Relaxed structures: LiPdGa2

Hydrostatic pressure was applied to LiPdGa2. The atoms and the lattice relaxed at each pressure.

LiPdGa2 (Fm-3m), relaxed in MS2 (GPAW):
{"group": "Fm-3m", "cell": {"a": 6.083}, "sites": [["Ga", "8c", 0.25, 0.25, 0.25], ["Li", "4b", 0, 0, 0.5], ["Pd", "4a", 0, 0, 0]]}

LiPdGa2 (Fm-3m), at 5 GPa, relaxed in r2SCAN (our DFT code):
{"group": "Fm-3m", "cell": {"a": 6.017}, "sites": [["Ga", "8c", 0.25, 0.25, 0.25], ["Li", "4b", 0, 0, 0.5], ["Pd", "4a", 0, 0, 0]]}

LiPdGa2 (Fm-3m), at 5 GPa, relaxed in PBEsol (VASP):
{"group": "Fm-3m", "cell": {"a": 5.994}, "sites": [["Ga", "8c", 0.25, 0.25, 0.25], ["Li", "4b", 0, 0, 0.5], ["Pd", "4a", 0, 0, 0]]}

LiPdGa2 (Fm-3m), at 5 GPa, relaxed in LDA (GPAW):
{"group": "Fm-3m", "cell": {"a": 5.94}, "sites": [["Ga", "8c", 0.25, 0.25, 0.25], ["Li", "4b", 0, 0, 0.5], ["Pd", "4a", 0, 0, 0]]}

LiPdGa2 (Fm-3m), at 5 GPa, relaxed in MS2 (GPAW):
{"group": "Fm-3m", "cell": {"a": 5.997}, "sites": [["Ga", "8c", 0.25, 0.25, 0.25], ["Li", "4b", 0, 0, 0.5], ["Pd", "4a", 0, 0, 0]]}

LiPdGa2 (Fm-3m), at 10 GPa, relaxed in r2SCAN (our DFT code):
{"group": "Fm-3m", "cell": {"a": 5.942}, "sites": [["Ga", "8c", 0.25, 0.25, 0.25], ["Li", "4b", 0, 0, 0.5], ["Pd", "4a", 0, 0, 0]]}

LiPdGa2 (Fm-3m), at 10 GPa, relaxed in PBEsol (VASP):
{"group": "Fm-3m", "cell": {"a": 5.922}, "sites": [["Ga", "8c", 0.25, 0.25, 0.25], ["Li", "4b", 0, 0, 0.5], ["Pd", "4a", 0, 0, 0]]}

LiPdGa2 (Fm-3m), at 10 GPa, relaxed in LDA (GPAW):
{"group": "Fm-3m", "cell": {"a": 5.874}, "sites": [["Ga", "8c", 0.25, 0.25, 0.25], ["Li", "4b", 0, 0, 0.5], ["Pd", "4a", 0, 0, 0]]}

LiPdGa2 (Fm-3m), at 10 GPa, relaxed in MS2 (GPAW):
{"group": "Fm-3m", "cell": {"a": 5.926}, "sites": [["Ga", "8c", 0.25, 0.25, 0.25], ["Li", "4b", 0, 0, 0.5], ["Pd", "4a", 0, 0, 0]]}

LiPdGa2 (Fm-3m), at 15 GPa, relaxed in r2SCAN (our DFT code):
{"group": "Fm-3m", "cell": {"a": 5.877}, "sites": [["Ga", "8c", 0.25, 0.25, 0.25], ["Li", "4b", 0, 0, 0.5], ["Pd", "4a", 0, 0, 0]]}

LiPdGa2 (Fm-3m), at 15 GPa, relaxed in PBEsol (VASP):
{"group": "Fm-3m", "cell": {"a": 5.86}, "sites": [["Ga", "8c", 0.25, 0.25, 0.25], ["Li", "4b", 0, 0, 0.5], ["Pd", "4a", 0, 0, 0]]}

LiPdGa2 (Fm-3m), at 15 GPa, relaxed in LDA (GPAW):
{"group": "Fm-3m", "cell": {"a": 5.817}, "sites": [["Ga", "8c", 0.25, 0.25, 0.25], ["Li", "4b", 0, 0, 0.5], ["Pd", "4a", 0, 0, 0]]}

LiPdGa2 (Fm-3m), at 15 GPa, relaxed in MS2 (GPAW):
{"group": "Fm-3m", "cell": {"a": 5.865}, "sites": [["Ga", "8c", 0.25, 0.25, 0.25], ["Li", "4b", 0, 0, 0.5], ["Pd", "4a", 0, 0, 0]]}
